Relaxed structures: V5Sb4

Films of V5Sb4 with (110) faces were cut to different thicknesses. Each has the bulk's composition, and bare surfaces. The in-plane lattice was held at the bulk's, and all atoms relaxed.

V5Sb4 (I4/m), relaxed in r2SCAN:
{"group": "I4/m", "cell": {"a": 9.823, "c": 3.466}, "sites": [["Sb", "8h", 0.0643, 0.2878, 0], ["V", "2a", 0, 0, 0], ["V", "8h", 0.1122, 0.8185, 0.5]]}

V5Sb4 (I4/m), relaxed in PBEsol:
{"group": "I4/m", "cell": {"a": 9.745, "c": 3.387}, "sites": [["Sb", "8h", 0.0612, 0.2914, 0], ["V", "2a", 0, 0, 0], ["V", "8h", 0.1165, 0.8177, 0.5]]}

The (110) surface of V5Sb4 (I4/m), 6.9 Å film, relaxed in r2SCAN:
9
Lattice="7.1592 -0.025 0 -0.8273 3.3658 0 0 0 17.8594" pbc="T T F"
Sb 1.074 2.048 6.506
Sb 4.34 1.067 7.215
V 5.919 3.239 7.286
V 2.09 0.514 8.565
V -0.414 1.683 8.93
V 4.242 2.827 9.295
V 0.413 0.102 10.573
Sb 1.992 2.274 10.645
Sb 5.258 1.292 11.354

The (110) surface of V5Sb4 (I4/m), 6.9 Å film, relaxed in PBEsol:
9
Lattice="7.0961 0.0001 0 -0.8084 3.2893 0 0 0 17.8594" pbc="T T F"
Sb 1.101 2.015 6.519
Sb 4.28 1.052 7.169
V 5.874 3.188 7.259
V 2.099 0.516 8.6
V -0.404 1.645 8.93
V 4.188 2.773 9.259
V 0.414 0.102 10.6
Sb 2.007 2.237 10.691
Sb 5.187 1.275 11.341

The (110) surface of V5Sb4 (I4/m), 13.8 Å film, relaxed in r2SCAN:
18
Lattice="7.1592 -0.025 0 -0.8273 3.3658 0 0 0 24.7502" pbc="T T F"
Sb 1.159 2.069 6.474
Sb 4.457 1.095 7.212
V 6.019 3.264 7.231
V 2.197 0.54 8.477
V -0.262 1.72 8.968
V 4.421 2.871 9.297
Sb 2.093 2.299 10.507
V 0.572 0.141 10.879
Sb 5.327 1.309 11.304
Sb 1.419 0.349 13.446
V 6.173 1.517 13.871
Sb 3.825 2.725 14.243
V 1.497 2.153 15.453
V 6.18 3.303 15.782
V 4.549 1.118 16.274
Sb 2.288 0.562 17.538
V -0.1 1.76 17.519
Sb 4.759 2.954 18.277

The (110) surface of V5Sb4 (I4/m), 13.8 Å film, relaxed in PBEsol:
18
Lattice="7.0961 0.0001 0 -0.8084 3.2893 0 0 0 24.7502" pbc="T T F"
Sb 1.166 2.031 6.504
Sb 4.371 1.074 7.199
V 5.956 3.208 7.238
V 2.171 0.534 8.538
V -0.282 1.675 8.985
V 4.326 2.807 9.297
Sb 2.056 2.249 10.578
V 0.521 0.128 10.967
Sb 5.219 1.283 11.307
Sb 1.473 0.362 13.443
V 6.17 1.517 13.783
Sb 3.827 2.685 14.172
V 1.557 2.127 15.453
V 6.165 3.259 15.765
V 4.521 1.111 16.212
V -0.073 1.726 17.513
Sb 2.321 0.57 17.551
Sb 4.717 2.903 18.246

The (110) surface of V5Sb4 (I4/m), 20.7 Å film, relaxed in r2SCAN:
27
Lattice="7.1592 -0.025 0 -0.8273 3.3658 0 0 0 31.6411" pbc="T T F"
Sb 1.158 2.069 6.439
Sb 4.459 1.096 7.198
V 6.025 3.266 7.201
V 2.186 0.537 8.445
V -0.274 1.717 8.937
V 4.404 2.867 9.284
Sb 2.079 2.296 10.475
V 0.564 0.139 10.859
Sb 5.321 1.308 11.285
Sb 1.51 0.371 13.381
V 6.278 1.543 13.794
Sb 3.959 2.758 14.264
V 1.572 2.171 15.343
V 0 0 15.821
V 4.76 1.17 16.298
Sb 2.373 0.583 17.377
V 0.054 1.798 17.847
Sb 4.822 2.97 18.26
Sb 1.011 2.033 20.356
V 5.768 3.202 20.782
Sb 4.253 1.045 21.166
V 1.928 0.474 22.357
V 6.606 1.624 22.704
V 4.146 2.804 23.196
V 0.306 0.075 24.44
Sb 1.873 2.245 24.443
Sb 5.174 1.272 25.202

The (110) surface of V5Sb4 (I4/m), 20.7 Å film, relaxed in PBEsol:
27
Lattice="7.0961 0.0001 0 -0.8084 3.2893 0 0 0 31.6411" pbc="T T F"
Sb 1.152 2.027 6.496
Sb 4.362 1.072 7.211
V 5.948 3.206 7.233
V 2.15 0.528 8.527
V -0.304 1.669 8.98
V 4.306 2.802 9.309
Sb 2.034 2.244 10.563
V 0.505 0.124 10.97
Sb 5.204 1.279 11.32
Sb 1.54 0.378 13.401
V 6.248 1.536 13.76
Sb 3.925 2.709 14.225
V 1.592 2.135 15.374
V 0 0 15.821
V 4.696 1.154 16.267
Sb 2.363 0.581 17.417
V 0.04 1.754 17.881
Sb 4.748 2.911 18.24
Sb 1.084 2.01 20.321
V 5.783 3.165 20.671
Sb 4.253 1.045 21.078
V 1.981 0.487 22.332
V 6.591 1.62 22.661
V 4.138 2.761 23.114
V 0.34 0.083 24.408
Sb 1.926 2.217 24.43
Sb 5.135 1.262 25.146
